Relaxed structures: YZnGeN3

In YZnGeN3, one Ge atom in 6 was replaced by Ga or In. All runs used one cell of 36 atoms, in which the atoms and the lattice relaxed.

YZnGeN3 (Cc), relaxed in r2SCAN:
{"group": "Cc", "cell": {"a": 10.335, "b": 5.904, "c": 5.199, "beta": 90.38}, "sites": [["Ge", "4a", 0.3268, 0.3328, 0.0146], ["N", "4a", 0.1923, 0.1592, 0.1229], ["N", "4a", 0.3165, 0.3757, 0.6565], ["N", "4a", 0.4891, 0.1953, 0.0751], ["Y", "4a", 0.0009, 0.3098, 0.0333], ["Zn", "4a", 0.1744, 0.1644, 0.5097]]}

YZnGeN3 (Cc), relaxed in r2SCAN+D3(BJ)-ATM:
{"group": "Cc", "cell": {"a": 10.311, "b": 5.891, "c": 5.184, "beta": 90.41}, "sites": [["Ge", "4a", 0.3268, 0.3326, 0.0145], ["N", "4a", 0.1924, 0.1587, 0.123], ["N", "4a", 0.3164, 0.3758, 0.6562], ["N", "4a", 0.4893, 0.1953, 0.0747], ["Y", "4a", 0.0009, 0.3097, 0.0336], ["Zn", "4a", 0.1742, 0.1647, 0.51]]}

Ga substituting for Ge in YZnGeN3 (Cc), 1 in 6, spin-polarized, relaxed in r2SCAN:
36
Lattice="-0.0253 -5.931 5.2056 5.1738 2.9509 5.1643 -5.1864 2.9287 5.1885" pbc="T T T"
Zn 1.803 0.963 2.623
Y -0.002 -1.828 2.739
Ge -1.8 0.982 2.673
Zn 1.79 -0.993 5.215
Ge 3.356 1.942 5.237
Zn -3.389 1.958 5.23
Y -0.016 -4.097 5.322
Ge -1.793 -1.016 5.263
Y -0.012 1.803 5.383
N -0.127 -1.816 5.604
N 1.97 0.915 5.838
N -1.937 0.699 5.994
Zn 1.772 0.999 7.834
Zn -3.377 -2.022 7.86
Ga 3.403 -1.977 7.861
Ge -1.815 0.943 7.856
Y 0.051 -1.878 7.981
Y -0.039 4.06 7.982
N -0.154 -4.144 8.206
N -0.157 1.787 8.157
N -3.232 -3.934 8.42
N -3.216 1.967 8.397
N 1.984 -0.85 8.5
N 3.207 -3.75 8.609
N -1.864 -0.802 8.561
N 3.254 2.21 8.574
Ge -1.826 -1.019 10.442
Zn 1.744 -1.04 10.505
Y -0.034 1.79 10.563
N -0.137 4.069 10.723
N -0.144 -1.844 10.777
N -3.225 -2.053 10.997
N 1.986 0.88 10.971
N -1.94 0.704 11.127
N 3.251 -2.258 11.177
N -0.038 1.807 13.318

Ga substituting for Ge in YZnGeN3 (Cc), 1 in 6, spin-polarized, relaxed in PBEsol:
36
Lattice="-0.0237 -5.9152 5.1658 5.1479 2.9546 5.1393 -5.173 2.9415 5.1709" pbc="T T T"
Zn 1.788 0.97 2.61
Y -0.009 -1.813 2.74
Ge -1.796 0.992 2.666
Ge -1.798 -1.007 5.245
Zn 1.78 -0.995 5.189
Ge 3.344 1.946 5.217
Zn -3.383 1.968 5.222
Y -0.026 -4.088 5.272
Y -0.002 1.819 5.364
N -0.122 -1.824 5.547
N 1.962 0.898 5.814
N -1.916 0.728 5.955
Zn -3.374 -1.985 7.819
Ga 3.361 -1.955 7.805
Ge -1.801 0.968 7.825
Zn 1.743 0.994 7.812
Y 0.044 -1.872 7.919
Y -0.036 4.08 7.945
N -0.146 1.824 8.126
N -0.14 -4.129 8.16
N -3.219 -3.89 8.383
N 1.94 -0.859 8.43
N -3.212 1.997 8.358
N 3.199 -3.742 8.54
N -1.857 -0.785 8.504
N 3.219 2.215 8.523
Ge -1.816 -1.003 10.384
Zn 1.733 -1.004 10.413
Y -0.033 1.824 10.537
N -0.144 -1.837 10.726
N -0.134 4.09 10.689
N -3.231 -2.032 10.934
N 1.955 0.902 10.94
N -1.931 0.727 11.048
N 3.225 -2.23 11.103
N -0.059 1.851 13.244

Ga substituting for Ge in YZnGeN3 (Cc), 1 in 6, spin-polarized, relaxed in r2SCAN+D3(BJ)-ATM:
36
Lattice="-0.0257 -5.9177 5.1896 5.1621 2.9448 5.1484 -5.1764 2.9231 5.174" pbc="T T T"
Zn 1.797 0.962 2.616
Y -0.003 -1.822 2.733
Ge -1.797 0.981 2.665
Ge -1.79 -1.014 5.248
Zn 1.785 -0.992 5.201
Ge 3.348 1.937 5.221
Zn -3.384 1.952 5.217
Y -0.017 -4.089 5.306
Y -0.013 1.799 5.367
N -0.125 -1.812 5.582
N 1.966 0.91 5.821
N -1.934 0.698 5.975
Zn -3.371 -2.014 7.838
Ga 3.395 -1.971 7.838
Ge -1.811 0.942 7.833
Zn 1.765 0.998 7.813
Y 0.051 -1.872 7.955
Y -0.041 4.053 7.96
N -0.156 1.784 8.133
N -0.152 -4.135 8.178
N -3.226 -3.923 8.395
N -3.21 1.966 8.372
N -1.862 -0.8 8.534
N 1.98 -0.846 8.476
N 3.244 2.207 8.547
N 3.197 -3.741 8.581
Ge -1.823 -1.017 10.411
Zn 1.739 -1.038 10.476
Y -0.034 1.786 10.536
N -0.144 -1.84 10.744
N -0.137 4.062 10.69
N 1.981 0.876 10.94
N -3.219 -2.05 10.964
N 3.242 -2.253 11.142
N -1.939 0.703 11.093
N -0.039 1.806 13.276

In substituting for Ge in YZnGeN3 (Cc), 1 in 6, spin-polarized, relaxed in r2SCAN:
36
Lattice="-0.0199 -5.9533 5.2481 5.2107 2.9569 5.2063 -5.2233 2.941 5.2272" pbc="T T T"
Zn 1.809 0.927 2.63
Y 0.007 -1.818 2.748
Ge -1.811 0.97 2.69
Zn 1.804 -0.995 5.222
Ge -1.79 -1.02 5.306
Ge 3.385 1.909 5.305
Zn -3.403 1.968 5.255
Y 0.019 -4.095 5.399
Y -0.003 1.791 5.422
N -0.119 -1.808 5.664
N 1.987 0.895 5.916
N -1.945 0.701 6.035
Zn -3.371 -2.036 7.931
Ge -1.831 0.941 7.905
Zn 1.752 1.051 7.895
Y 0.011 -1.902 8.045
In 3.398 -1.927 7.95
Y -0.051 4.075 8.018
N -0.186 1.826 8.193
N -0.151 -4.191 8.273
N -3.244 1.952 8.442
N -3.245 -3.964 8.478
N -1.859 -0.812 8.607
N 3.214 -3.888 8.722
N 1.809 -0.75 8.662
N 3.27 2.206 8.654
Ge -1.82 -1.031 10.491
Zn 1.741 -1.059 10.642
Y 0.02 1.804 10.566
N -0.127 4.072 10.818
N -0.159 -1.879 10.876
N -3.225 -2.051 11.078
N -1.897 0.727 11.07
N 2.025 0.877 11.078
N 3.291 -2.288 11.264
N 0.096 1.88 13.506

In substituting for Ge in YZnGeN3 (Cc), 1 in 6, spin-polarized, relaxed in PBEsol:
36
Lattice="-0.0166 -5.9387 5.2095 5.1852 2.9585 5.1812 -5.2056 2.951 5.2051" pbc="T T T"
Zn 1.792 0.932 2.617
Y 0.001 -1.807 2.75
Ge -1.807 0.98 2.678
Zn 1.79 -0.993 5.196
Zn -3.393 1.973 5.243
Y 0.017 -4.091 5.349
Ge -1.792 -1.012 5.283
Ge 3.374 1.912 5.286
Y 0.006 1.807 5.395
N -0.113 -1.819 5.607
N 1.975 0.884 5.891
N -1.92 0.726 5.997
Zn -3.361 -2.007 7.883
In 3.365 -1.917 7.899
Ge -1.813 0.963 7.874
Zn 1.728 1.05 7.869
Y 0.004 -1.9 7.976
Y -0.043 4.088 7.98
N -0.135 -4.174 8.227
N -0.172 1.856 8.168
N -3.231 -3.926 8.437
N -3.237 1.976 8.402
N -1.848 -0.799 8.55
N 1.775 -0.759 8.584
N 3.24 2.21 8.599
N 3.209 -3.886 8.655
Ge -1.808 -1.017 10.432
Y 0.021 1.835 10.541
Zn 1.727 -1.023 10.559
N -0.15 -1.871 10.821
N -0.119 4.089 10.784
N -3.222 -2.037 11.015
N -1.889 0.749 10.995
N 1.998 0.897 11.038
N 3.27 -2.259 11.184
N 0.082 1.91 13.426

In substituting for Ge in YZnGeN3 (Cc), 1 in 6, spin-polarized, relaxed in r2SCAN+D3(BJ)-ATM:
36
Lattice="-0.021 -5.9406 5.2313 5.1988 2.9509 5.1888 -5.2124 2.9342 5.2111" pbc="T T T"
Zn 1.801 0.926 2.622
Y 0.005 -1.811 2.739
Ge -1.807 0.969 2.682
Zn 1.797 -0.994 5.206
Zn -3.398 1.962 5.241
Ge -1.786 -1.019 5.29
Ge 3.376 1.904 5.287
Y 0.017 -4.087 5.382
Y -0.004 1.785 5.407
N -0.116 -1.804 5.645
N 1.983 0.89 5.898
N -1.944 0.699 6.015
Zn -3.363 -2.032 7.908
In 3.388 -1.919 7.924
Ge -1.828 0.94 7.881
Zn 1.745 1.052 7.872
Y 0.014 -1.898 8.022
Y -0.052 4.068 7.995
N -0.149 -4.183 8.245
N -0.185 1.823 8.165
N -3.238 1.95 8.415
N -3.239 -3.954 8.452
N -1.855 -0.811 8.577
N 1.804 -0.744 8.638
N 3.259 2.202 8.625
N 3.202 -3.877 8.69
Ge -1.817 -1.031 10.457
Y 0.021 1.799 10.536
Zn 1.735 -1.06 10.611
N -0.158 -1.877 10.84
N -0.126 4.064 10.779
N -3.22 -2.049 11.041
N -1.894 0.725 11.032
N 2.022 0.871 11.043
N 3.281 -2.283 11.226
N 0.096 1.877 13.456
